Relaxed structures: PbSe

In PbSe, every Se atom was replaced by S or Te. Each began in the structure of PbSe, and the atoms and the lattice relaxed within its symmetry.

PbS (Fm-3m), held on the lattice of PbSe, relaxed in rev-vdW-DF2 (VASP):
{"group": "Fm-3m", "cell": {"a": 6.167}, "sites": [["Pb", "4b", 0, 0, 0.5], ["S", "4a", 0, 0, 0]]}
